Relaxed structures: MnFe4Co2Ni

In MnFe4Co2Ni, every Ni atom was replaced by Pd or Pt. Each began in the structure of MnFe4Co2Ni, and the atoms and the lattice relaxed within its symmetry.

MnFe4Co2Ni (I4/mmm), spin-polarized, relaxed in rVV10 (our DFT code):
{"group": "I4/mmm", "cell": {"a": 5.72, "c": 5.719}, "sites": [["Co", "4c", 0, 0.5, 0], ["Fe", "8f", 0.25, 0.25, 0.25], ["Mn", "2a", 0, 0, 0], ["Ni", "2b", 0, 0, 0.5]]}

MnFe4Co2Pd (I4/mmm), spin-polarized, relaxed in rVV10 (our DFT code) (doubtful):
{"group": "I4/mmm", "cell": {"a": 5.848, "c": 5.842}, "sites": [["Co", "4c", 0, 0.5, 0], ["Fe", "8f", 0.25, 0.25, 0.25], ["Mn", "2a", 0, 0, 0], ["Pd", "2b", 0, 0, 0.5]]}

MnFe4Co2Pt (I4/mmm), spin-polarized, relaxed in rVV10 (our DFT code) (doubtful):
{"group": "I4/mmm", "cell": {"a": 5.871, "c": 5.849}, "sites": [["Co", "4c", 0, 0.5, 0], ["Fe", "8f", 0.25, 0.25, 0.25], ["Mn", "2a", 0, 0, 0], ["Pt", "2b", 0, 0, 0.5]]}

MnFe4Co2Pt (I4/mmm), spin-polarized, relaxed in r2SCAN (our DFT code) (doubtful):
{"group": "I4/mmm", "cell": {"a": 5.836, "c": 5.86}, "sites": [["Co", "4c", 0, 0.5, 0], ["Fe", "8f", 0.25, 0.25, 0.25], ["Mn", "2a", 0, 0, 0], ["Pt", "2b", 0, 0, 0.5]]}

MnFe4Co2Pt (I4/mmm), held on the lattice of MnFe4Co2Ni, spin-polarized, relaxed in PBEsol (VASP) (doubtful):
{"group": "I4/mmm", "cell": {"a": 5.608, "c": 5.607}, "sites": [["Co", "4c", 0, 0.5, 0], ["Fe", "8f", 0.25, 0.25, 0.25], ["Mn", "2a", 0, 0, 0], ["Pt", "2b", 0, 0, 0.5]]}

MnFe4Co2Pt (I4/mmm), held on the lattice of MnFe4Co2Ni, spin-polarized, relaxed in rVV10 (our DFT code) (doubtful):
{"group": "I4/mmm", "cell": {"a": 5.72, "c": 5.719}, "sites": [["Co", "4c", 0, 0.5, 0], ["Fe", "8f", 0.25, 0.25, 0.25], ["Mn", "2a", 0, 0, 0], ["Pt", "2b", 0, 0, 0.5]]}

MnFe4Co2Pt (I4/mmm), held on the lattice of MnFe4Co2Ni, spin-polarized, relaxed in r2SCAN (our DFT code) (doubtful):
{"group": "I4/mmm", "cell": {"a": 5.696, "c": 5.725}, "sites": [["Co", "4c", 0, 0.5, 0], ["Fe", "8f", 0.25, 0.25, 0.25], ["Mn", "2a", 0, 0, 0], ["Pt", "2b", 0, 0, 0.5]]}
